Relaxed structures: Pb2HfNbO6

The crystal structure of Pb2HfNbO6 at 9 GPa was changed from P4/mmm to R3m or P4mm. The composition was held, and the atoms and the lattice relaxed at 9 GPa within each structure's symmetry.

Pb2HfNbO6 (R3m), at 9 GPa, relaxed in PBE (VASP):
{"group": "R3m", "cell": {"a": 5.737, "c": 14.023}, "sites": [["Hf", "3a", 0, 0, 0.0068], ["Nb", "3a", 0, 0, 0.5068], ["O", "9b", 0.0045, 0.5022, 0.2553], ["O", "9b", 0.169, 0.3381, 0.0913], ["Pb", "3a", 0, 0, 0.2569], ["Pb", "3a", 0, 0, 0.7574]]}

Pb2HfNbO6 (P4mm), at 9 GPa, relaxed in PBE (VASP):
{"group": "P4mm", "cell": {"a": 5.734, "c": 4.056}, "sites": [["Hf", "1b", 0.5, 0.5, 0.5839], ["Nb", "1a", 0, 0, 0.5839], ["O", "1a", 0, 0, 0.0839], ["O", "1b", 0.5, 0.5, 0.0839], ["O", "4d", 0.2461, 0.2461, 0.584], ["Pb", "2c", 0, 0.5, 0.0837]]}
